Relaxed structures: CdZnTe2

One point defect at a time was put into CdZnTe2: Cd-on-Zn antisite; Te vacancy (next to 3 Cd and 1 Zn); H interstitial. The perfect cell has 36 atoms. Its lattice was held, and the atoms relaxed.

A neutral Cd-on-Zn antisite in CdZnTe2 (P3m1), 36-atom cell, relaxed in r2SCAN (VASP):
{"group": "R3m", "cell": {"a": 13.393, "c": 22.184}, "sites": [["Cd", "3a", 0, 0, 0.1649], ["Cd", "9b", 0.1088, 0.5544, 0.6666], ["Cd", "9b", 0.1089, 0.5544, 0.0029], ["Cd", "9b", 0.111, 0.5555, 0.3362], ["Te", "3a", 0, 0, 0.2917], ["Te", "3a", 0, 0, 0.6201], ["Te", "3a", 0, 0, 0.9535], ["Te", "9b", 0.0992, 0.5496, 0.7936], ["Te", "9b", 0.1109, 0.2218, 0.4633], ["Te", "9b", 0.111, 0.5555, 0.4636], ["Te", "18c", 0.0014, 0.3343, 0.2855], ["Zn", "3a", 0, 0, 0.5009], ["Zn", "3a", 0, 0, 0.8341], ["Zn", "18c", 0.0009, 0.3362, 0.1663]]}

A neutral Cd-on-Zn antisite in CdZnTe2 (P3m1), 36-atom cell, relaxed in PBEsol (GPAW):
{"group": "R3m", "cell": {"a": 13.23, "c": 21.907}, "sites": [["Cd", "3a", 0, 0, 0.1653], ["Cd", "9b", 0.1089, 0.5545, 0.0032], ["Cd", "9b", 0.1094, 0.5547, 0.667], ["Cd", "9b", 0.111, 0.5555, 0.3357], ["Te", "3a", 0, 0, 0.292], ["Te", "3a", 0, 0, 0.62], ["Te", "3a", 0, 0, 0.9533], ["Te", "9b", 0.1, 0.55, 0.7938], ["Te", "9b", 0.1111, 0.2222, 0.7964], ["Te", "9b", 0.1111, 0.2222, 0.4634], ["Te", "18c", 0.0011, 0.334, 0.2859], ["Zn", "3a", 0, 0, 0.5001], ["Zn", "3a", 0, 0, 0.8333], ["Zn", "18c", 0.0019, 0.3334, 0.4996]]}

A neutral Te vacancy (next to 3 Cd and 1 Zn) in CdZnTe2 (P3m1), 36-atom cell, relaxed in r2SCAN (VASP):
{"group": "R3m", "cell": {"a": 13.393, "c": 22.184}, "sites": [["Cd", "9b", 0.0783, 0.1567, 0.3345], ["Cd", "9b", 0.1056, 0.5528, 0.3354], ["Cd", "9b", 0.1065, 0.5532, 0.6636], ["Te", "3a", 0, 0, 0.625], ["Te", "3a", 0, 0, 0.9522], ["Te", "9b", 0.1086, 0.5543, 0.7941], ["Te", "9b", 0.1095, 0.219, 0.4641], ["Te", "9b", 0.1095, 0.5547, 0.4639], ["Te", "18c", 0.008, 0.3225, 0.2889], ["Zn", "3a", 0, 0, 0.1376], ["Zn", "3a", 0, 0, 0.5068], ["Zn", "3a", 0, 0, 0.8316], ["Zn", "18c", 0.0009, 0.3336, 0.5026]]}

A neutral Te vacancy (next to 3 Cd and 1 Zn) in CdZnTe2 (P3m1), 36-atom cell, relaxed in PBEsol (GPAW):
{"group": "R3m", "cell": {"a": 13.23, "c": 21.907}, "sites": [["Cd", "9b", 0.0778, 0.1555, 0.3345], ["Cd", "9b", 0.1057, 0.5529, 0.3356], ["Cd", "9b", 0.1061, 0.553, 0.6635], ["Te", "3a", 0, 0, 0.625], ["Te", "3a", 0, 0, 0.9527], ["Te", "9b", 0.1074, 0.5537, 0.7936], ["Te", "9b", 0.1095, 0.2189, 0.4636], ["Te", "9b", 0.1095, 0.5547, 0.4639], ["Te", "18c", 0.0089, 0.3223, 0.2894], ["Zn", "3a", 0, 0, 0.1365], ["Zn", "3a", 0, 0, 0.5061], ["Zn", "3a", 0, 0, 0.8318], ["Zn", "18c", 0.0011, 0.3335, 0.5027]]}

A neutral H interstitial in CdZnTe2 (P3m1), 36-atom cell, relaxed in r2SCAN (VASP):
37
Lattice="0 7.7322 7.3947 -6.6963 3.8661 -7.3947 -6.6963 -3.8661 7.3947" pbc="T T T"
Zn -6.649 3.873 -3.681
Te -6.75 3.862 -1.03
Cd -2.11 1.171 0.147
Cd -11.11 1.31 0.058
Cd -6.668 1.299 0.096
Cd -8.961 5.172 0.064
Cd -4.562 5.158 0.105
Cd -6.609 8.99 0.06
Te -11.143 1.311 2.868
Te -6.682 1.299 2.924
Te -2.192 1.301 2.931
Te -8.886 5.179 2.892
Te -4.417 5.166 2.904
Te -6.65 9.034 2.888
Zn -8.929 -0.035 3.571
Zn -4.435 0.018 3.703
Zn -11.081 3.868 3.73
Zn -6.656 3.888 3.69
Zn -2.191 3.883 3.709
Zn -4.427 7.749 3.702
Zn -8.887 7.758 3.705
Te -9.306 -0.279 6.191
Te -6.582 4.002 6.335
Te -4.478 0.007 6.352
Te -11.067 3.831 6.373
Te -2.175 3.884 6.366
Te -8.887 7.749 6.36
Te -4.414 7.813 6.356
H -8.013 0.911 6.762
Cd -8.861 5.168 7.438
Cd -4.356 5.255 7.461
Cd -6.442 1.538 7.6
Te -8.882 5.123 10.249
Te -4.419 5.18 10.287
Te -6.623 1.303 10.372
Zn -6.648 3.89 11.101
Te -6.611 3.84 13.752

A neutral H interstitial in CdZnTe2 (P3m1), 36-atom cell, relaxed in PBEsol (GPAW):
37
Lattice="0 7.6382 7.3023 -6.6149 3.8191 -7.3023 -6.6149 -3.8191 7.3023" pbc="T T T"
Zn -6.57 3.814 -3.619
Te -6.664 3.818 -0.996
Cd -10.977 1.286 0.059
Cd -6.591 1.285 0.104
Cd -8.854 5.116 0.063
Cd -4.5 5.11 0.115
Cd -6.53 8.884 0.063
Cd -2.071 1.16 0.16
Te -11.019 1.292 2.83
Te -6.599 1.283 2.891
Te -2.163 1.283 2.907
Te -8.778 5.113 2.852
Te -4.361 5.109 2.876
Te -6.566 8.922 2.851
Zn -8.826 -0.025 3.521
Zn -6.571 3.84 3.637
Zn -4.383 0.01 3.652
Zn -10.953 3.82 3.666
Zn -2.16 3.837 3.669
Zn -8.771 7.657 3.659
Zn -4.367 7.661 3.658
Te -9.226 -0.291 6.112
Te -4.416 -0.001 6.277
Te -10.94 3.789 6.288
Te -2.154 3.843 6.297
Te -6.508 3.945 6.261
Te -8.775 7.653 6.287
Te -4.357 7.739 6.286
H -7.904 0.877 6.631
Cd -8.76 5.102 7.345
Cd -4.314 5.203 7.359
Cd -6.363 1.505 7.497
Te -8.773 5.066 10.117
Te -4.355 5.114 10.149
Te -6.546 1.294 10.233
Zn -6.557 3.854 10.951
Te -6.531 3.793 13.577
